Relaxed structures: Si2GeO6

One point defect at a time was put into Si2GeO6: Si vacancy; F interstitial. The perfect cell has 36 atoms. Its lattice was held, and the atoms relaxed.

A neutral Si vacancy in Si2GeO6 (C2), 36-atom cell, spin-polarized, relaxed in PBE:
35
Lattice="-2.472 4.3455 5.5724 2.5273 -4.3135 5.5724 5.1262 8.7323 0.0503" pbc="T T T"
O 0.607 1.474 1.238
O 3.034 6.117 1.185
O 3.546 9.301 2.57
O 0.952 4.982 2.687
O 3.87 3.238 3.094
O 1.348 -1.154 3.191
Si 4.902 4.353 3.705
Si 2.546 8.754 3.734
Si 2.306 0.025 3.778
Si -0.07 4.402 3.815
O 1.39 1.274 4.34
O 4.036 5.562 4.367
O 5.838 3.727 4.89
O 3.416 8.066 4.932
O 0.783 3.727 5.025
O 2.974 -0.337 5.244
Si 1.386 2.335 5.603
Si 3.96 6.668 5.568
O 2.893 2.616 6.146
O 0.051 6.849 6.192
O 5.438 6.958 6.203
O 2.967 11.414 6.167
O 2.916 6.115 6.705
O 0.465 1.753 6.818
Ge 1.509 -2.236 7.356
Ge 3.979 2.127 7.436
Ge 1.315 6.345 7.402
Ge 3.968 10.788 7.473
O 3.378 9.245 8.061
O 0.892 4.824 8.19
O 1.493 -1.006 8.641
O 4.022 3.384 8.651
O 4.169 5.631 9.942
O 1.591 1.367 10.051
Si 4.022 6.738 11.121

A neutral F interstitial in Si2GeO6 (C2), 36-atom cell, spin-polarized, relaxed in PBE:
37
Lattice="-2.472 4.3455 5.5724 2.5273 -4.3135 5.5724 5.1262 8.7323 0.0503" pbc="T T T"
O 0.27 1.76 1.125
O 3.038 6.146 1.344
O 0.791 4.866 2.489
O 1.461 -1.159 3.052
O 3.958 3.377 3.308
Si 2.422 -0.016 3.696
Si -0.141 4.346 3.726
Si 2.306 8.743 3.69
Si 5.173 4.344 3.812
O 1.467 1.159 4.284
O 4.598 5.739 4.457
F 2.298 5.813 4.827
O 3.305 8.118 4.813
O 3.314 -0.61 4.922
O 0.719 3.579 4.871
O 6.02 3.707 5.034
Si 1.437 2.263 5.481
Si 3.608 6.642 5.456
Si 3.876 -1.97 5.612
Si 1.5 10.943 5.654
O 2.951 2.581 6.016
O 5.259 7.131 6.102
O 3.036 11.134 6.153
O 0.261 7.099 6.372
O 0.598 1.688 6.762
O 3.09 6.429 7.026
Ge -1.011 1.938 7.399
Ge 3.894 2.08 7.421
Ge 6.344 6.533 7.416
Ge 1.416 6.528 7.567
O 5.755 5.02 8.048
O 0.937 4.934 8.116
O 3.647 9.126 8.134
O 3.783 3.365 8.609
O 1.278 -1.005 8.654
O 1.592 1.253 10.017
O 3.926 5.56 10.003
